Relaxed structures: RhCo2Ni2Al5

Films of RhCo2Ni2Al5 with (101) faces were cut to different thicknesses. Each has the bulk's composition, and bare surfaces. Indices refer to the conventional cell of the ordered crystal (P4/mmm). The in-plane lattice was held at the bulk's, and all atoms relaxed.

RhCo2Ni2Al5 (P4/mmm), spin-polarized, relaxed in PBEsol:
{"group": "P4/mmm", "cell": {"a": 2.864, "c": 14.445}, "sites": [["Al", "1c", 0.5, 0.5, 0], ["Al", "2h", 0.5, 0.5, 0.199], ["Al", "2h", 0.5, 0.5, 0.3925], ["Co", "2g", 0, 0, 0.2965], ["Ni", "2g", 0, 0, 0.1], ["Rh", "1b", 0, 0, 0.5]]}

The (101) surface of RhCo2Ni2Al5 (P4/mmm), 5.6 Å film, spin-polarized, relaxed in PBEsol:
20
Lattice="14.7261 0 0 0 2.8639 0 0 0 18.0568" pbc="T T F"
Al 8.581 1.432 6.386
Ni 1.708 0 6.878
Al 11.608 1.432 6.949
Co 4.269 0 7.325
Rh 6.937 0 7.49
Al 14.65 1.432 7.631
Co 9.901 0 7.803
Ni 12.814 0 8.455
Al 2.665 1.432 8.488
Al 5.376 1.432 8.936
Al 8.237 1.432 9.121
Ni 0.799 0 9.601
Al 10.948 1.432 9.569
Co 3.712 0 10.253
Al 13.689 1.432 10.426
Rh 6.675 0 10.567
Co 9.343 0 10.732
Al 2.004 1.432 11.108
Ni 11.905 0 11.179
Al 5.031 1.432 11.67

The (101) surface of RhCo2Ni2Al5 (P4/mmm), 5.6 Å film, spin-polarized, relaxed in r2SCAN (doubtful):
20
Lattice="14.5148 0 0 0 2.8962 0 0 0 18.0568" pbc="T T F"
Al 8.544 1.448 6.444
Ni 1.69 0 6.776
Al 11.501 1.448 7.011
Co 4.236 0 7.124
Rh 6.881 0 7.494
Al 14.437 1.448 7.569
Co 9.833 0 7.898
Al 2.586 1.448 8.403
Ni 12.677 0 8.528
Al 5.29 1.448 8.902
Al 8.127 1.448 9.155
Ni 0.739 0 9.529
Al 10.831 1.448 9.654
Co 3.584 0 10.159
Al 13.494 1.448 10.488
Rh 6.536 0 10.563
Co 9.181 0 10.932
Al 1.916 1.448 11.045
Ni 11.727 0 11.28
Al 4.873 1.448 11.613

The (101) surface of RhCo2Ni2Al5 (P4/mmm), 8.4 Å film, spin-polarized, relaxed in PBEsol:
30
Lattice="14.7261 0 0 0 2.8639 0 0 0 20.866" pbc="T T F"
Al 8.717 1.432 6.515
Ni 1.633 0 6.73
Co 4.202 0 7.141
Al 11.668 1.432 7.14
Rh 7.017 0 7.523
Al 14.601 1.432 7.538
Co 9.972 0 8.029
Al 2.627 1.432 8.32
Ni 12.884 0 8.659
Al 5.29 1.432 8.733
Al 8.25 1.432 9.205
Ni 0.885 0 9.411
Al 11.066 1.432 9.778
Co 3.673 0 10.034
Rh 6.528 0 10.433
Al 13.891 1.432 10.433
Co 9.382 0 10.832
Al 1.989 1.432 11.088
Ni 12.17 0 11.455
Al 4.805 1.432 11.661
Al 7.765 1.432 12.133
Ni 0.171 0 12.207
Al 10.428 1.432 12.546
Co 3.084 0 12.837
Rh 6.038 0 13.343
Al 13.18 1.432 13.328
Co 8.853 0 13.725
Al 1.387 1.432 13.726
Ni 11.423 0 14.136
Al 4.339 1.432 14.351

The (101) surface of RhCo2Ni2Al5 (P4/mmm), 8.4 Å film, spin-polarized, relaxed in r2SCAN (doubtful):
30
Lattice="14.5148 0 0 0 2.8962 0 0 0 20.866" pbc="T T F"
Al 8.642 1.448 6.521
Ni 1.648 0 6.672
Co 4.211 0 6.973
Al 11.53 1.448 7.09
Rh 6.943 0 7.509
Al 14.413 1.448 7.508
Co 9.886 0 8.035
Al 2.586 1.448 8.286
Ni 12.711 0 8.643
Al 5.225 1.448 8.741
Al 8.168 1.448 9.216
Ni 0.851 0 9.381
Al 10.92 1.448 9.785
Co 3.595 0 9.979
Rh 6.434 0 10.433
Al 13.691 1.448 10.433
Co 9.273 0 10.887
Al 1.948 1.448 11.081
Ni 12.017 0 11.485
Al 4.7 1.448 11.65
Al 7.643 1.448 12.125
Ni 0.157 0 12.223
Al 10.281 1.448 12.581
Co 2.981 0 12.831
Rh 5.925 0 13.357
Al 12.969 1.448 13.358
Al 1.337 1.448 13.776
Co 8.657 0 13.893
Ni 11.22 0 14.194
Al 4.226 1.448 14.345

The (101) surface of RhCo2Ni2Al5 (P4/mmm), 11.2 Å film, spin-polarized, relaxed in PBEsol:
40
Lattice="14.7261 0 0 0 2.8639 0 0 0 23.6753" pbc="T T F"
Al 8.751 1.432 6.541
Ni 1.592 0 6.697
Co 4.184 0 7.097
Al 11.672 1.432 7.172
Rh 7.048 0 7.537
Al 14.578 1.432 7.547
Co 9.981 0 8.084
Al 2.606 1.432 8.27
Ni 12.876 0 8.695
Al 5.286 1.432 8.677
Al 8.266 1.432 9.234
Ni 0.885 0 9.406
Al 11.08 1.432 9.828
Co 3.66 0 9.956
Rh 6.502 0 10.411
Al 13.903 1.432 10.443
Co 9.387 0 10.903
Al 2.016 1.432 11.071
Ni 12.184 0 11.528
Al 4.744 1.432 11.59
Ni 0.314 0 12.147
Al 7.754 1.432 12.085
Al 10.482 1.432 12.605
Co 3.111 0 12.773
Al 13.321 1.432 13.233
Rh 5.997 0 13.265
Co 8.838 0 13.719
Al 1.418 1.432 13.847
Ni 11.613 0 14.269
Al 4.232 1.432 14.442
Ni 14.348 0 14.98
Al 7.212 1.432 14.998
Al 9.892 1.432 15.405
Co 2.517 0 15.591
Rh 5.45 0 16.139
Al 12.646 1.432 16.128
Al 0.826 1.432 16.503
Co 8.314 0 16.578
Ni 10.906 0 16.978
Al 3.748 1.432 17.134

The (101) surface of RhCo2Ni2Al5 (P4/mmm), 11.2 Å film, spin-polarized, relaxed in r2SCAN (doubtful):
40
Lattice="14.5148 0 0 0 2.8962 0 0 0 23.6753" pbc="T T F"
Al 8.67 1.448 6.529
Ni 1.639 0 6.629
Co 4.227 0 6.923
Al 11.54 1.448 7.113
Rh 6.967 0 7.509
Al 14.411 1.448 7.499
Co 9.899 0 8.059
Al 2.59 1.448 8.229
Ni 12.722 0 8.655
Al 5.238 1.448 8.701
Al 8.189 1.448 9.229
Ni 0.866 0 9.352
Al 10.94 1.448 9.812
Co 3.592 0 9.912
Rh 6.431 0 10.416
Al 13.714 1.448 10.416
Co 9.294 0 10.929
Al 1.971 1.448 11.048
Ni 12.048 0 11.531
Al 4.655 1.448 11.573
Ni 0.271 0 12.144
Al 7.664 1.448 12.102
Al 10.348 1.448 12.627
Co 3.024 0 12.746
Rh 5.888 0 13.259
Al 13.12 1.448 13.259
Co 8.726 0 13.764
Al 1.379 1.448 13.864
Ni 11.453 0 14.323
Al 4.13 1.448 14.446
Ni 14.112 0 15.02
Al 7.081 1.448 14.975
Al 9.729 1.448 15.447
Co 2.42 0 15.617
Rh 5.352 0 16.167
Al 12.423 1.448 16.176
Al 0.779 1.448 16.563
Co 8.092 0 16.752
Ni 10.68 0 17.046
Al 3.649 1.448 17.147
